Monoclinic CsAlTe2 from first principles

The starting structure is a calculated one from the Alexandria database (agm002329588).

Our DFT code relaxed the cell in r2SCAN, with our DFT code's soft PAW datasets, plane waves to 500 eV, Gaussian smearing of 0.02 eV. A copy was also relaxed with the hybrid HSE06 (VASP) and PBEsol (our DFT code).

Computing times, on virtual CPUs of a shared AMD EPYC server
Method | k-points | One run
r2SCAN (our DFT code) | 4×4×4 | 78 s on 1 CPU
PBEsol (our DFT code) | 4×4×4 | 46 s on 1 CPU
r2SCAN+D3(BJ) (our DFT code) | 4×4×4 | 50 s on 1 CPU
LC-ωPBE (VASP) | 3×3×3 | not given
HSE06 (VASP) | 3×3×3 | not given
One run is the wall time to compute the 8-atom cell from scratch, at fixed geometry with those k-points, plus any analysis of its bands, orbitals and charges, which differs between methods. Semilocal runs correct the energies, forces and stresses of LC-ωPBE (VASP) and HSE06 (VASP) for a coarse k-mesh, and a single run's time leaves them out.

Spin-orbit coupling is left out of the properties listed below, though the crystal holds Te. The HSE06 k-mesh is coarse, which can put its gap about 0.05 eV off.

The crystal is monoclinic (C2/c). Its primitive cell in JSON:
{"lattice_angstrom": [[4.1599, -6.7339, -0.0193], [4.1599, 6.7339, -0.0193], [-2.6139, 0.0, 6.0273]], "species": ["Al", "Al", "Te", "Te", "Te", "Te", "Cs", "Cs"], "fractional": [[0.4971, 0.5029, 0.25], [0.5029, 0.4971, 0.75], [0.7972, 0.5794, 0.1013], [0.2028, 0.4206, 0.8987], [0.4206, 0.2028, 0.3987], [0.5794, 0.7972, 0.6013], [0.8638, 0.1362, 0.25], [0.1362, 0.8638, 0.75]]}

Property | Method and value
Band gap (eV) | r2SCAN gives 2.43, HSE06 gives 2.83, PBEsol gives 1.98
Formation energy (eV/atom) | r2SCAN gives −1.025, HSE06 gives −0.988, PBEsol gives −0.811
Volume per atom (Å³) | r2SCAN gives 42.13, HSE06 gives 42.89, PBEsol gives 39.48
Mean static permittivity | r2SCAN gives 8.0, PBEsol gives 9.0
Bulk modulus (GPa) | PBEsol gives 12

In r2SCAN the gap is indirect; the valence edge is mainly Te p. LC-ωPBE typically makes a semiconductor's gap 4.5 eV too wide. The hybrid LC-ωPBE in the program VASP disagrees on the band gap, giving 7.42 eV.

At 0 K, r2SCAN finds no imaginary vibration at the zone centre.